Relaxed structures: ScAl3N4

Films of ScAl3N4 with (11-20) faces were cut to different thicknesses. Each has the bulk's composition, and bare surfaces. Indices refer to the conventional cell of the ordered crystal (P3m1). The in-plane lattice was held at the bulk's, and all atoms relaxed.

The (11-20) surface of ScAl3N4 (P3m1), 4.8 Å film, relaxed in r2SCAN (VASP):
24
Lattice="10.2834 0 0 0 5.5344 0 0 0 16.1994" pbc="T T F"
Sc 7.795 2.755 6.316
N 8.5 4.65 6.363
N 0.66 2.778 6.574
N 5.79 2.846 6.594
N 3.172 4.591 6.573
Al 2.444 2.946 6.734
Al 4.958 4.435 6.744
Al 10.253 4.453 6.703
N 0.649 0.008 8.1
Al 2.595 0.031 8.1
N 5.593 0.043 8.1
Al 0.041 1.83 8.1
N 3.174 1.855 8.1
Al 5.146 1.885 8.1
N 8.438 1.901 8.1
Sc 7.741 5.485 8.1
Al 2.444 2.946 9.466
Al 4.958 4.435 9.455
Al 10.253 4.453 9.496
N 0.66 2.778 9.625
N 5.79 2.846 9.606
N 3.172 4.591 9.627
N 8.5 4.65 9.837
Sc 7.795 2.755 9.883

The (11-20) surface of ScAl3N4 (P3m1), 4.8 Å film, relaxed in PBEsol (VASP):
24
Lattice="10.2491 0 0 0 5.5415 0 0 0 16.1994" pbc="T T F"
Sc 7.775 2.762 6.328
N 8.453 4.655 6.369
N 0.647 2.773 6.561
N 5.782 2.844 6.584
N 3.159 4.605 6.558
Al 2.438 2.951 6.732
Al 4.951 4.441 6.742
Al 10.215 4.459 6.705
N 0.646 0.012 8.1
Al 2.593 0.029 8.1
N 5.585 0.046 8.1
Al 0.037 1.834 8.1
N 3.169 1.856 8.1
Al 5.142 1.891 8.1
N 8.393 1.902 8.1
Sc 7.716 5.493 8.1
Al 2.438 2.951 9.467
Al 4.951 4.441 9.458
Al 10.215 4.459 9.495
N 0.647 2.773 9.639
N 5.782 2.844 9.615
N 3.159 4.605 9.642
N 8.453 4.655 9.83
Sc 7.775 2.762 9.871

The (11-20) surface of ScAl3N4 (P3m1), 6.4 Å film, relaxed in r2SCAN (VASP):
32
Lattice="10.2834 0 0 0 5.5344 0 0 0 17.7991" pbc="T T F"
Sc 7.811 2.754 6.265
N 8.506 4.641 6.319
N 0.66 2.793 6.598
N 3.187 4.566 6.62
N 5.827 2.861 6.652
Al 2.428 2.952 6.807
Al 4.959 4.423 6.841
Al 10.239 4.449 6.759
Al 5.089 1.867 8.044
N 8.463 1.882 8.022
Sc 7.731 5.5 8.015
Al 2.577 0.028 8.058
N 5.594 0.049 8.119
Al 0.051 1.819 8.055
N 3.152 1.847 8.099
N 0.646 5.533 8.11
N 0.646 2.765 9.689
Al 2.577 2.796 9.741
N 5.594 2.816 9.68
Al 0.051 4.586 9.744
N 3.152 4.614 9.701
Sc 7.731 2.732 9.784
Al 5.089 4.634 9.755
N 8.463 4.649 9.777
Al 2.428 0.185 10.993
Al 4.959 1.656 10.958
Al 10.239 1.682 11.04
N 5.827 0.094 11.147
N 0.66 0.026 11.201
N 3.187 1.799 11.179
N 8.506 1.874 11.48
Sc 7.811 5.521 11.534

The (11-20) surface of ScAl3N4 (P3m1), 6.4 Å film, relaxed in PBEsol (VASP):
32
Lattice="10.2491 0 0 0 5.5415 0 0 0 17.7991" pbc="T T F"
Sc 7.79 2.761 6.278
N 8.455 4.647 6.332
N 0.646 2.787 6.577
N 5.816 2.857 6.639
N 3.174 4.581 6.602
Al 2.421 2.958 6.801
Al 4.953 4.427 6.837
Al 10.197 4.453 6.763
Al 5.084 1.871 8.044
N 8.421 1.885 8.022
Sc 7.708 5.511 8.023
Al 2.575 0.027 8.06
N 5.587 0.05 8.121
Al 0.049 1.822 8.054
N 3.144 1.849 8.099
N 0.641 5.541 8.115
N 0.641 2.77 9.684
Al 2.575 2.798 9.739
N 5.587 2.821 9.679
Al 0.049 4.593 9.745
N 3.144 4.62 9.7
Sc 7.708 2.74 9.776
Al 5.084 4.642 9.755
N 8.421 4.656 9.777
Al 2.421 0.187 10.999
Al 4.953 1.656 10.962
Al 10.197 1.682 11.036
N 0.646 0.017 11.222
N 5.816 0.087 11.16
N 3.174 1.811 11.197
N 8.455 1.876 11.467
Sc 7.79 5.531 11.521

The (11-20) surface of ScAl3N4 (P3m1), 8.0 Å film, relaxed in r2SCAN (VASP):
40
Lattice="10.2834 0 0 0 5.5344 0 0 0 19.3988" pbc="T T F"
Sc 7.806 2.752 6.227
N 8.526 4.632 6.265
N 0.675 2.787 6.61
N 3.191 4.568 6.64
N 5.834 2.861 6.679
Al 10.252 4.443 6.744
Al 2.439 2.948 6.817
Al 4.961 4.423 6.851
Sc 7.745 5.498 7.949
N 8.463 1.877 7.973
N 0.64 0.002 8.109
Al 2.564 0.021 8.093
N 5.606 0.051 8.137
Al 0.053 1.827 8.083
N 3.154 1.835 8.119
Al 5.088 1.871 8.097
N 0.633 2.741 9.699
Al 2.568 2.774 9.699
N 5.566 2.805 9.699
Sc 7.727 2.75 9.699
Al 0.076 4.596 9.699
N 3.097 4.63 9.699
Al 5.022 4.641 9.699
N 8.478 4.648 9.699
N 0.64 0.002 11.29
Al 2.564 0.021 11.305
N 5.606 0.051 11.262
Al 0.053 1.827 11.316
N 3.154 1.835 11.28
Al 5.088 1.871 11.302
N 8.463 1.877 11.426
Sc 7.745 5.498 11.45
Al 4.961 4.423 12.548
Al 2.439 2.948 12.582
N 5.834 2.861 12.72
Al 10.252 4.443 12.655
N 0.675 2.787 12.789
N 3.191 4.568 12.759
N 8.526 4.632 13.134
Sc 7.806 2.752 13.172

The (11-20) surface of ScAl3N4 (P3m1), 8.0 Å film, relaxed in PBEsol (VASP):
40
Lattice="10.2491 0 0 0 5.5415 0 0 0 19.3988" pbc="T T F"
Sc 7.785 2.758 6.241
N 8.473 4.637 6.277
N 0.66 2.782 6.591
N 3.177 4.583 6.618
N 5.823 2.857 6.665
Al 10.208 4.446 6.746
Al 2.431 2.954 6.811
Al 4.954 4.427 6.844
N 8.419 1.88 7.978
Sc 7.721 5.508 7.959
N 0.634 0.004 8.109
Al 2.561 0.02 8.09
N 5.599 0.052 8.135
Al 0.049 1.83 8.083
N 3.147 1.837 8.116
Al 5.084 1.875 8.094
N 0.627 2.744 9.699
Al 2.566 2.778 9.699
N 5.563 2.809 9.699
Sc 7.707 2.758 9.699
Al 0.077 4.601 9.699
N 3.089 4.636 9.699
Al 5.018 4.646 9.699
N 8.44 4.654 9.699
N 0.634 0.004 11.29
Al 2.561 0.02 11.309
N 5.599 0.052 11.263
Al 0.049 1.83 11.316
N 3.147 1.837 11.283
Al 5.084 1.875 11.305
N 8.419 1.88 11.421
Sc 7.721 5.508 11.44
Al 2.431 2.954 12.588
Al 4.954 4.427 12.554
N 5.823 2.857 12.734
Al 10.208 4.446 12.653
N 0.66 2.782 12.808
N 3.177 4.583 12.781
N 8.473 4.637 13.122
Sc 7.785 2.758 13.158
